Relaxed structures: Pt5PdGe2Si

Films of Pt5PdGe2Si with (010) faces were cut to different thicknesses. Each has the bulk's composition, and bare surfaces. Indices refer to the conventional cell of the ordered crystal (Amm2). On the hexagonal axes of the simpler crystal in which Pd and Pt aren't told apart, (010) is of the type {10-10}. The in-plane lattice was held at the bulk's, and all atoms relaxed.

Pt5PdGe2Si (Amm2), relaxed in r2SCAN:
{"group": "Amm2", "cell": {"a": 3.614, "b": 11.429, "c": 6.558}, "sites": [["Ge", "4d", 0, 0.1691, 0.5015], ["Pd", "2b", 0.5, 0, 0.3869], ["Pt", "2a", 0, 0, 0.7356], ["Pt", "4d", 0, 0.1301, 0.1337], ["Pt", "4e", 0.5, 0.1903, 0.8035], ["Si", "2b", 0.5, 0, 0.0003]]}

The (010) surface of Pt5PdGe2Si (Amm2), 5.7 Å film, relaxed in r2SCAN:
9
Lattice="3.6146 0 0 0 6.5579 0 0 0 17.3685" pbc="T T F"
Ge 0 6.54 6.634
Pt 1.807 4.899 6.686
Pt 0 2.363 7.189
Pd 1.807 0.63 8.684
Si 1.807 3.091 8.684
Pt 0 4.743 8.684
Pt 0 2.363 10.179
Pt 1.807 4.899 10.682
Ge 0 6.54 10.734

The (010) surface of Pt5PdGe2Si (Amm2), 5.7 Å film, relaxed in PBEsol:
9
Lattice="3.5548 0 0 0 6.5788 0 0 0 17.3685" pbc="T T F"
Pt 1.777 4.867 6.677
Ge 0 6.567 6.67
Pt 0 2.394 7.176
Pd 1.777 0.635 8.684
Si 1.777 3.103 8.684
Pt 0 4.789 8.684
Pt 0 2.394 10.193
Pt 1.777 4.867 10.691
Ge 0 6.567 10.698

The (010) surface of Pt5PdGe2Si (Amm2), 11.4 Å film, relaxed in r2SCAN:
18
Lattice="3.6146 0 0 0 6.5579 0 0 0 23.0712" pbc="T T F"
Ge 0 0.052 6.66
Pt 1.807 4.872 6.728
Pt 0 2.546 7.163
Pd 1.807 0.705 8.435
Si 1.807 3.234 8.61
Pt 0 4.983 8.826
Pt 0 2.283 10.085
Ge 0 6.48 10.691
Pt 1.807 4.356 10.938
Pt 1.807 1.077 12.133
Ge 0 3.201 12.38
Pt 0 5.562 12.986
Pt 0 1.704 14.245
Si 1.807 6.513 14.461
Pd 1.807 3.984 14.637
Pt 0 5.825 15.908
Pt 1.807 1.593 16.343
Ge 0 3.331 16.411

The (010) surface of Pt5PdGe2Si (Amm2), 11.4 Å film, relaxed in PBEsol:
18
Lattice="3.5548 0 0 0 6.5788 0 0 0 23.0712" pbc="T T F"
Ge 0 0.061 6.663
Pt 1.777 4.877 6.731
Pt 0 2.55 7.159
Pd 1.777 0.696 8.463
Si 1.777 3.236 8.624
Pt 0 4.993 8.824
Pt 0 2.294 10.097
Ge 0 6.504 10.674
Pt 1.777 4.392 10.942
Pt 1.777 1.103 12.129
Ge 0 3.215 12.397
Pt 0 5.584 12.974
Pt 0 1.704 14.247
Si 1.777 6.526 14.447
Pd 1.777 3.985 14.608
Pt 0 5.839 15.912
Pt 1.777 1.588 16.341
Ge 0 3.351 16.408

The (010) surface of Pt5PdGe2Si (Amm2), 17.1 Å film, relaxed in r2SCAN:
27
Lattice="3.6146 0 0 0 6.5579 0 0 0 28.7739" pbc="T T F"
Ge 0 0.106 6.652
Pt 1.807 4.939 6.724
Pt 0 2.588 7.172
Pd 1.807 0.752 8.463
Si 1.807 3.271 8.624
Pt 0 5.004 8.8
Pt 0 2.314 10.118
Ge 0 6.512 10.656
Pt 1.807 4.406 10.912
Pt 1.807 1.181 12.186
Ge 0 3.187 12.438
Pt 0 5.604 12.918
Pt 0 1.668 14.387
Pd 1.807 3.931 14.387
Si 1.807 6.485 14.387
Pt 0 5.604 15.855
Ge 0 3.187 16.336
Pt 1.807 1.181 16.588
Pt 1.807 4.406 17.861
Ge 0 6.512 18.118
Pt 0 2.314 18.656
Pt 0 5.004 19.974
Si 1.807 3.271 20.15
Pd 1.807 0.752 20.311
Pt 0 2.588 21.602
Pt 1.807 4.939 22.05
Ge 0 0.106 22.121

The (010) surface of Pt5PdGe2Si (Amm2), 17.1 Å film, relaxed in PBEsol:
27
Lattice="3.5548 0 0 0 6.5788 0 0 0 28.7739" pbc="T T F"
Ge 0 0.111 6.665
Pt 1.777 4.935 6.728
Pt 0 2.591 7.171
Pd 1.777 0.74 8.49
Si 1.777 3.271 8.642
Pt 0 5.015 8.805
Pt 0 2.323 10.13
Ge 0 6.537 10.646
Pt 1.777 4.428 10.926
Pt 1.777 1.195 12.185
Ge 0 3.208 12.452
Pt 0 5.63 12.913
Pt 0 1.679 14.387
Pd 1.777 3.948 14.387
Si 1.777 6.509 14.387
Pt 0 5.63 15.861
Ge 0 3.208 16.322
Pt 1.777 1.195 16.589
Pt 1.777 4.428 17.848
Ge 0 6.537 18.128
Pt 0 2.323 18.644
Pt 0 5.015 19.969
Si 1.777 3.271 20.132
Pd 1.777 0.74 20.284
Pt 0 2.591 21.602
Pt 1.777 4.935 22.045
Ge 0 0.111 22.109

The (010) surface of Pt5PdGe2Si (Amm2), 22.8 Å film, relaxed in r2SCAN:
36
Lattice="3.6146 0 0 0 6.5579 0 0 0 34.4766" pbc="T T F"
Ge 0 0.114 6.642
Pt 1.807 4.943 6.712
Pt 0 2.601 7.153
Pd 1.807 0.761 8.436
Si 1.807 3.283 8.608
Pt 0 5.021 8.795
Pt 0 2.322 10.092
Ge 0 6.518 10.663
Pt 1.807 4.413 10.907
Pt 1.807 1.163 12.141
Ge 0 3.214 12.404
Pt 0 5.609 12.944
Pt 0 1.684 14.305
Pd 1.807 3.965 14.443
Si 1.807 6.507 14.402
Pt 0 5.654 15.904
Ge 0 3.223 16.279
Pt 1.807 1.306 16.498
Pt 1.807 4.585 17.978
Ge 0 6.502 18.197
Pt 0 2.375 18.573
Pd 1.807 0.686 20.033
Si 1.807 3.228 20.074
Pt 0 4.963 20.172
Pt 0 2.33 21.533
Ge 0 6.493 22.073
Pt 1.807 4.442 22.335
Pt 1.807 1.135 23.57
Ge 0 3.239 23.814
Pt 0 5.601 24.385
Pt 0 1.742 25.682
Si 1.807 0.004 25.869
Pd 1.807 4.04 26.041
Pt 0 5.88 27.323
Pt 1.807 1.664 27.765
Ge 0 3.393 27.834

The (010) surface of Pt5PdGe2Si (Amm2), 22.8 Å film, relaxed in PBEsol:
36
Lattice="3.5548 0 0 0 6.5788 0 0 0 34.4766" pbc="T T F"
Ge 0 0.125 6.665
Pt 1.777 4.948 6.726
Pt 0 2.609 7.164
Pd 1.777 0.756 8.479
Si 1.777 3.289 8.636
Pt 0 5.036 8.806
Pt 0 2.339 10.119
Ge 0 6.55 10.656
Pt 1.777 4.447 10.926
Pt 1.777 1.196 12.16
Ge 0 3.234 12.437
Pt 0 5.644 12.935
Pt 0 1.693 14.339
Pd 1.777 3.973 14.417
Si 1.777 6.525 14.405
Pt 0 5.653 15.899
Ge 0 3.228 16.287
Pt 1.777 1.255 16.54
Pt 1.777 4.544 17.936
Ge 0 6.518 18.19
Pt 0 2.364 18.577
Pd 1.777 0.684 20.059
Si 1.777 3.235 20.071
Pt 0 4.982 20.137
Pt 0 2.354 21.541
Ge 0 6.523 22.039
Pt 1.777 4.485 22.316
Pt 1.777 1.158 23.551
Ge 0 3.26 23.82
Pt 0 5.628 24.357
Pt 0 1.746 25.67
Si 1.777 6.578 25.84
Pd 1.777 4.045 25.997
Pt 0 5.899 27.312
Pt 1.777 1.659 27.751
Ge 0 3.415 27.812
